Relaxed structures: MgAl2Se4

In MgAl2Se4, a fraction x of the Se atoms was replaced by S. Every composition used one cell of 7 atoms with 4 of these sites, and the atoms and the lattice relaxed.

MgAl2Se4 (I-42m), relaxed in HSE06 (VASP):
{"group": "I-42m", "cell": {"a": 5.453, "c": 11.898}, "sites": [["Al", "4d", 0, 0.5, 0.25], ["Mg", "2a", 0, 0, 0], ["Se", "8i", 0.2335, 0.2335, 0.6292]]}

MgAl2Se4 (I-42m), relaxed in LDA (GPAW):
{"group": "I-42m", "cell": {"a": 5.388, "c": 11.53}, "sites": [["Al", "4d", 0, 0.5, 0.25], ["Mg", "2a", 0, 0, 0], ["Se", "8i", 0.2258, 0.2258, 0.6247]]}

MgAl2Se4 (I-42m), relaxed in TM (VASP):
{"group": "I-42m", "cell": {"a": 5.423, "c": 11.704}, "sites": [["Al", "4d", 0, 0.5, 0.25], ["Mg", "2a", 0, 0, 0], ["Se", "8i", 0.2291, 0.2291, 0.6266]]}

MgAl2Se4 (I-42m), relaxed in AM05 (SIESTA):
{"group": "I-42m", "cell": {"a": 5.487, "c": 11.91}, "sites": [["Al", "4d", 0, 0.5, 0.25], ["Mg", "2a", 0, 0, 0], ["Se", "8i", 0.2288, 0.2288, 0.6275]]}

MgAl2Se3S (Cm), relaxed in HSE06 (VASP):
{"group": "Cm", "cell": {"a": 7.654, "b": 7.57, "c": 6.992, "beta": 122.46}, "sites": [["Al", "4b", 0.002, 0.2455, 0.5044], ["Mg", "2a", 0.0051, 0, 0.9936], ["S", "2a", 0.1209, 0, 0.7276], ["Se", "2a", 0.1069, 0.5, 0.7499], ["Se", "4b", 0.1316, 0.2667, 0.26]]}

MgAl2Se3S (Cm), relaxed in PBEsol (VASP):
{"group": "Cm", "cell": {"a": 7.619, "b": 7.548, "c": 6.922, "beta": 122.76}, "sites": [["Al", "4b", 0.0022, 0.2456, 0.5047], ["Mg", "2a", 0.0054, 0, 0.9936], ["S", "2a", 0.1297, 0, 0.7331], ["Se", "2a", 0.1041, 0.5, 0.7562], ["Se", "4b", 0.1283, 0.2728, 0.2539]]}

MgAl2Se3S (Cm), relaxed in r2SCAN (VASP):
{"group": "Cm", "cell": {"a": 7.658, "b": 7.579, "c": 6.977, "beta": 122.64}, "sites": [["Al", "4b", 0.002, 0.2454, 0.5045], ["Mg", "2a", 0.0052, 0, 0.9935], ["S", "2a", 0.1219, 0, 0.7287], ["Se", "2a", 0.1071, 0.5, 0.7508], ["Se", "4b", 0.1308, 0.2669, 0.259]]}

MgAl2Se3S (Cm), relaxed in TM (VASP):
{"group": "Cm", "cell": {"a": 7.6, "b": 7.537, "c": 6.92, "beta": 122.96}, "sites": [["Al", "4b", 0.002, 0.2452, 0.5047], ["Mg", "2a", 0.0064, 0, 0.9935], ["S", "2a", 0.1294, 0, 0.7334], ["Se", "2a", 0.1052, 0.5, 0.7544], ["Se", "4b", 0.1275, 0.2709, 0.2546]]}

MgAl2Se2S2 (C2), relaxed in HSE06 (VASP):
{"group": "C2", "cell": {"a": 12.767, "b": 5.281, "c": 5.332, "beta": 113.57}, "sites": [["Al", "4c", 0.2496, 0.0005, 0.7578], ["Mg", "2a", 0, 0.9829, 0], ["S", "4c", 0.1371, 0.7401, 0.8821], ["Se", "4c", 0.1254, 0.268, 0.3957]]}

MgAl2Se2S2 (C2), relaxed in PBEsol (VASP):
{"group": "C2", "cell": {"a": 12.641, "b": 5.249, "c": 5.319, "beta": 113.83}, "sites": [["Al", "4c", 0.2494, 0.0003, 0.7573], ["Mg", "2a", 0, 0.9825, 0], ["S", "4c", 0.1346, 0.7341, 0.874], ["Se", "4c", 0.1223, 0.2744, 0.3982]]}

MgAl2Se2S2 (C2), relaxed in LDA (GPAW):
{"group": "C2", "cell": {"a": 12.463, "b": 5.205, "c": 5.279, "beta": 114.08}, "sites": [["Al", "4c", 0.2493, 0.0001, 0.7568], ["Mg", "2a", 0, 0.9828, 0], ["S", "4c", 0.1332, 0.7324, 0.871], ["Se", "4c", 0.121, 0.2761, 0.3981]]}

MgAl2Se2S2 (C2), relaxed in TM (VASP):
{"group": "C2", "cell": {"a": 12.637, "b": 5.233, "c": 5.316, "beta": 114.17}, "sites": [["Al", "4c", 0.2493, 0.0005, 0.7578], ["Mg", "2a", 0, 0.9808, 0], ["S", "4c", 0.1344, 0.7355, 0.8737], ["Se", "4c", 0.123, 0.2735, 0.3957]]}

MgAl2Se2S2 (C2), relaxed in AM05 (SIESTA):
{"group": "C2", "cell": {"a": 12.809, "b": 5.3, "c": 5.356, "beta": 113.8}, "sites": [["Al", "4c", 0.2495, 0.0002, 0.7584], ["Mg", "2a", 0, 0.9827, 0], ["S", "4c", 0.1352, 0.7348, 0.8744], ["Se", "4c", 0.1236, 0.2736, 0.3985]]}

MgAl2SeS3 (Cm), relaxed in HSE06 (VASP):
{"group": "Cm", "cell": {"a": 7.365, "b": 7.458, "c": 6.811, "beta": 121.81}, "sites": [["Al", "4b", 0.0023, 0.2463, 0.5043], ["Mg", "2a", 0.4887, 0.5, 0.9942], ["S", "2a", 0.3803, 0.5, 0.2761], ["S", "4b", 0.3651, 0.2405, 0.7349], ["Se", "2a", 0.3962, 0, 0.2511]]}

MgAl2SeS3 (Cm), relaxed in PBEsol (VASP):
{"group": "Cm", "cell": {"a": 7.337, "b": 7.421, "c": 6.75, "beta": 122.02}, "sites": [["Al", "4b", 0.0023, 0.2466, 0.5045], ["Mg", "2a", 0.4886, 0.5, 0.9942], ["S", "2a", 0.3724, 0.5, 0.2714], ["S", "4b", 0.3677, 0.2349, 0.7402], ["Se", "2a", 0.399, 0, 0.245]]}

MgAl2SeS3 (Cm), relaxed in r2SCAN (VASP):
{"group": "Cm", "cell": {"a": 7.371, "b": 7.459, "c": 6.794, "beta": 122.01}, "sites": [["Al", "4b", 0.0024, 0.2462, 0.5044], ["Mg", "2a", 0.4884, 0.5, 0.9942], ["S", "2a", 0.3791, 0.5, 0.275], ["S", "4b", 0.3659, 0.2399, 0.7359], ["Se", "2a", 0.3958, 0, 0.2501]]}

MgAl2SeS3 (Cm), relaxed in TM (VASP):
{"group": "Cm", "cell": {"a": 7.328, "b": 7.404, "c": 6.744, "beta": 122.28}, "sites": [["Al", "4b", 0.0025, 0.2462, 0.5046], ["Mg", "2a", 0.4876, 0.5, 0.994], ["S", "2a", 0.3726, 0.5, 0.2707], ["S", "4b", 0.3686, 0.2355, 0.74], ["Se", "2a", 0.3975, 0, 0.2462]]}

MgAl2S4 (I-42m), relaxed in HSE06 (VASP):
{"group": "I-42m", "cell": {"a": 5.17, "c": 11.451}, "sites": [["Al", "4d", 0, 0.5, 0.25], ["Mg", "2a", 0, 0, 0], ["S", "8i", 0.239, 0.239, 0.633]]}

MgAl2S4 (I-42m), relaxed in PBEsol (VASP):
{"group": "I-42m", "cell": {"a": 5.147, "c": 11.33}, "sites": [["Al", "4d", 0, 0.5, 0.25], ["Mg", "2a", 0, 0, 0], ["S", "8i", 0.2336, 0.2336, 0.6304]]}

MgAl2S4 (I-42m), relaxed in r2SCAN (VASP):
{"group": "I-42m", "cell": {"a": 5.172, "c": 11.392}, "sites": [["Al", "4d", 0, 0.5, 0.25], ["Mg", "2a", 0, 0, 0], ["S", "8i", 0.2384, 0.2384, 0.6324]]}

MgAl2S4 (I-42m), relaxed in LDA (GPAW):
{"group": "I-42m", "cell": {"a": 5.108, "c": 11.143}, "sites": [["Al", "4d", 0, 0.5, 0.25], ["Mg", "2a", 0, 0, 0], ["S", "8i", 0.2317, 0.2317, 0.6289]]}

MgAl2S4 (I-42m), relaxed in TM (VASP):
{"group": "I-42m", "cell": {"a": 5.139, "c": 11.276}, "sites": [["Al", "4d", 0, 0.5, 0.25], ["Mg", "2a", 0, 0, 0], ["S", "8i", 0.2343, 0.2343, 0.6304]]}

MgAl2S4 (I-42m), relaxed in AM05 (SIESTA):
{"group": "I-42m", "cell": {"a": 5.179, "c": 11.466}, "sites": [["Al", "4d", 0, 0.5, 0.25], ["Mg", "2a", 0, 0, 0], ["S", "8i", 0.2329, 0.2329, 0.6308]]}
